Relaxed structures: MgZnO2

One point defect at a time was put into MgZnO2: O vacancy (site 1 of 6); O vacancy (site 6 of 6). The perfect cell has 24 atoms. Its lattice was held, and the atoms relaxed.

MgZnO2 (Amm2), relaxed in PBE (VASP):
{"group": "Amm2", "cell": {"a": 4.296, "b": 4.297, "c": 12.88}, "sites": [["Mg", "2a", 0, 0, 0.001], ["Mg", "2a", 0, 0, 0.332], ["Mg", "2b", 0.5, 0, 0.5], ["O", "2a", 0, 0, 0.1672], ["O", "2a", 0, 0, 0.4972], ["O", "2a", 0, 0, 0.835], ["O", "2b", 0.5, 0, 0.001], ["O", "2b", 0.5, 0, 0.3351], ["O", "2b", 0.5, 0, 0.6644], ["Zn", "2a", 0, 0, 0.6662], ["Zn", "2b", 0.5, 0, 0.1676], ["Zn", "2b", 0.5, 0, 0.8332]]}

A neutral O vacancy (site 1 of 6) in MgZnO2 (Amm2), 24-atom cell, relaxed in PBE (VASP):
23
Lattice="4.2963 4.2974 0 -4.2963 4.2974 0 0 -2.1487 6.4398" pbc="T T T"
Mg -4.272 4.294 0.004
Mg -0.025 4.294 0.004
Mg 2.148 2.118 0.092
O -2.148 2.11 2.047
O 0.005 -0.004 2.132
Zn -0.015 2.148 2.124
O 2.148 2.166 2.118
O -0.005 4.293 2.132
Zn 2.148 4.304 2.146
Zn 0.015 6.445 2.124
Zn -2.148 4.296 2.587
Mg -0.129 0.002 4.256
Zn 2.148 2.044 4.296
O 0.011 2.139 4.285
Zn -2.148 2.337 4.296
Mg 0.129 4.299 4.256
O 2.148 4.287 4.306
O -0.011 6.436 4.285
Mg -2.148 0.03 6.418
O 0.021 -0.004 6.356
O 2.148 2.112 6.411
O -2.148 2.172 6.37
O -0.021 4.293 6.356

A neutral O vacancy (site 6 of 6) in MgZnO2 (Amm2), 24-atom cell, relaxed in PBE (VASP):
23
Lattice="4.2963 4.2974 0 -4.2963 4.2974 0 0 -2.1487 6.4398" pbc="T T T"
Mg 0 0.077 0.05
Mg -2.07 2.15 0.02
Mg 2.07 2.15 0.02
Mg 0 4.22 0.014
O -2.144 4.299 0.044
O 2.144 4.299 0.044
Zn 0 6.438 1.598
O 0 0.03 2.194
O -2.123 2.148 2.151
Zn 0 2.149 2.229
O 2.123 2.148 2.151
Zn -2.151 4.295 2.176
O 0 4.273 2.151
Zn 2.151 4.295 2.176
Mg 0 4.341 4.195
Mg 0 -0.048 4.262
Zn -2.19 2.148 4.286
Zn 2.19 2.148 4.286
O 0 2.185 4.381
O -2.127 4.297 4.364
O 2.127 4.297 4.364
O 0 6.413 4.44
O 0 0.002 6.398
